Relaxed structures: NiAuZn2

Superlattices of NiAuZn2 and NiAuMg2 were built with (001) interfaces. Each has n planes of Zn and then n of Mg, and n was varied. Each stands free: its atoms and lattice relaxed, so the two kinds of layer share one in-plane lattice. The two pure crystals are given unstrained, in the same structure.

NiAuMgZn (P4/mmm), 2 + 2 superlattice, relaxed in PBE (VASP) (doubtful):
{"group": "P4/mmm", "cell": {"a": 4.095, "c": 14.393}, "sites": [["Au", "1a", 0, 0, 0], ["Au", "1b", 0, 0, 0.5], ["Au", "2g", 0, 0, 0.2578], ["Mg", "4i", 0, 0.5, 0.131], ["Ni", "1c", 0.5, 0.5, 0], ["Ni", "1d", 0.5, 0.5, 0.5], ["Ni", "2h", 0.5, 0.5, 0.27], ["Zn", "4i", 0, 0.5, 0.381]]}
